Relaxed structures: PdS

Hydrostatic pressure was applied to PdS. The atoms and the lattice relaxed at each pressure.

PdS (P42/m), at 3 GPa, relaxed in r2SCAN (VASP):
{"group": "P4_2/m", "cell": {"a": 6.421, "c": 6.591}, "sites": [["Pd", "2c", 0, 0.5, 0], ["Pd", "2e", 0, 0, 0.25], ["Pd", "4j", 0.2577, 0.5308, 0.5], ["S", "8k", 0.1938, 0.3074, 0.2291]]}

PdS (P42/m), at 3 GPa, relaxed in PBEsol (Quantum ESPRESSO):
{"group": "P4_2/m", "cell": {"a": 6.364, "c": 6.549}, "sites": [["Pd", "2c", 0, 0.5, 0], ["Pd", "2e", 0, 0, 0.25], ["Pd", "4j", 0.2586, 0.528, 0.5], ["S", "8k", 0.1953, 0.3063, 0.2283]]}

PdS (P42/m), at 3 GPa, relaxed in PBE (VASP):
{"group": "P4_2/m", "cell": {"a": 6.451, "c": 6.618}, "sites": [["Pd", "2c", 0, 0.5, 0], ["Pd", "2e", 0, 0, 0.25], ["Pd", "4j", 0.2578, 0.5297, 0.5], ["S", "8k", 0.1942, 0.3069, 0.2283]]}

PdS (P42/m), at 6 GPa, relaxed in r2SCAN (VASP):
{"group": "P4_2/m", "cell": {"a": 6.375, "c": 6.552}, "sites": [["Pd", "2c", 0, 0.5, 0], ["Pd", "2e", 0, 0, 0.25], ["Pd", "4j", 0.2581, 0.5301, 0.5], ["S", "8k", 0.1944, 0.3069, 0.2295]]}

PdS (P42/m), at 6 GPa, relaxed in PBEsol (Quantum ESPRESSO):
{"group": "P4_2/m", "cell": {"a": 6.32, "c": 6.515}, "sites": [["Pd", "2c", 0, 0.5, 0], ["Pd", "2e", 0, 0, 0.25], ["Pd", "4j", 0.259, 0.5273, 0.5], ["S", "8k", 0.1959, 0.3059, 0.2287]]}

PdS (P42/m), at 6 GPa, relaxed in PBE (VASP):
{"group": "P4_2/m", "cell": {"a": 6.4, "c": 6.577}, "sites": [["Pd", "2c", 0, 0.5, 0], ["Pd", "2e", 0, 0, 0.25], ["Pd", "4j", 0.2582, 0.529, 0.5], ["S", "8k", 0.1949, 0.3064, 0.2288]]}

PdS (P42/m), at 12 GPa, relaxed in r2SCAN (VASP):
{"group": "P4_2/m", "cell": {"a": 6.295, "c": 6.486}, "sites": [["Pd", "2c", 0, 0.5, 0], ["Pd", "2e", 0, 0, 0.25], ["Pd", "4j", 0.2588, 0.5289, 0.5], ["S", "8k", 0.1955, 0.3062, 0.2302]]}

PdS (P42/m), at 12 GPa, relaxed in PBEsol (Quantum ESPRESSO):
{"group": "P4_2/m", "cell": {"a": 6.243, "c": 6.455}, "sites": [["Pd", "2c", 0, 0.5, 0], ["Pd", "2e", 0, 0, 0.25], ["Pd", "4j", 0.2598, 0.5263, 0.5], ["S", "8k", 0.197, 0.3053, 0.2294]]}

PdS (P42/m), at 12 GPa, relaxed in PBE (VASP):
{"group": "P4_2/m", "cell": {"a": 6.313, "c": 6.507}, "sites": [["Pd", "2c", 0, 0.5, 0], ["Pd", "2e", 0, 0, 0.25], ["Pd", "4j", 0.259, 0.5277, 0.5], ["S", "8k", 0.196, 0.3057, 0.2295]]}
